Relaxed structures: Sr4IrAu

In Sr4IrAu, a fraction x of the Ir atoms was replaced by Co. Every composition used one cell of 12 atoms with 2 of these sites, and the atoms and the lattice relaxed.

Sr4IrAu (P4/mmm), relaxed in PBEsol (our DFT code):
{"group": "P4/mmm", "cell": {"a": 5.159, "c": 7.364}, "sites": [["Au", "1d", 0.5, 0.5, 0.5], ["Ir", "1a", 0, 0, 0], ["Sr", "4i", 0, 0.5, 0.2363]]}

Sr4IrAu (P4/mmm), relaxed in HSEsol (our DFT code):
{"group": "P4/mmm", "cell": {"a": 5.182, "c": 7.406}, "sites": [["Au", "1d", 0.5, 0.5, 0.5], ["Ir", "1a", 0, 0, 0], ["Sr", "4i", 0, 0.5, 0.2352]]}

Sr4IrAu (P4/mmm), relaxed in HSE06 (our DFT code):
{"group": "P4/mmm", "cell": {"a": 5.253, "c": 7.514}, "sites": [["Au", "1d", 0.5, 0.5, 0.5], ["Ir", "1a", 0, 0, 0], ["Sr", "4i", 0, 0.5, 0.2347]]}

Sr4IrAu (P4/mmm), relaxed in BLYP (SIESTA):
{"group": "P4/mmm", "cell": {"a": 5.299, "c": 7.575}, "sites": [["Au", "1d", 0.5, 0.5, 0.5], ["Ir", "1a", 0, 0, 0], ["Sr", "4i", 0, 0.5, 0.2359]]}

Sr8CoIrAu2 (I4/mmm), spin-polarized, relaxed in HSEsol (our DFT code) (doubtful):
{"group": "I4/mmm", "cell": {"a": 7.543, "c": 14.983}, "sites": [["Au", "4d", 0, 0.5, 0.25], ["Co", "2a", 0, 0, 0], ["Ir", "2b", 0, 0, 0.5], ["Sr", "16m", 0.2398, 0.2398, 0.378]]}

Sr8CoIrAu2 (I4/mmm), spin-polarized, relaxed in HSE06 (our DFT code) (doubtful):
{"group": "I4/mmm", "cell": {"a": 7.654, "c": 15.205}, "sites": [["Au", "4d", 0, 0.5, 0.25], ["Co", "2a", 0, 0, 0], ["Ir", "2b", 0, 0, 0.5], ["Sr", "16m", 0.2395, 0.2395, 0.3782]]}

Sr8CoIrAu2 (I4/mmm), spin-polarized, relaxed in BLYP (SIESTA):
{"group": "I4/mmm", "cell": {"a": 7.495, "c": 15.133}, "sites": [["Au", "4d", 0, 0.5, 0.25], ["Co", "2a", 0, 0, 0], ["Ir", "2b", 0, 0, 0.5], ["Sr", "16m", 0.2488, 0.2488, 0.3817]]}

Sr4CoAu (P4/mmm), spin-polarized, relaxed in PBEsol (our DFT code):
{"group": "P4/mmm", "cell": {"a": 5.17, "c": 7.367}, "sites": [["Au", "1d", 0.5, 0.5, 0.5], ["Co", "1a", 0, 0, 0], ["Sr", "4i", 0, 0.5, 0.2381]]}

Sr4CoAu (P4/mmm), spin-polarized, relaxed in HSEsol (our DFT code) (doubtful):
{"group": "P4/mmm", "cell": {"a": 5.434, "c": 7.732}, "sites": [["Au", "1d", 0.5, 0.5, 0.5], ["Co", "1a", 0, 0, 0], ["Sr", "4i", 0, 0.5, 0.2545]]}
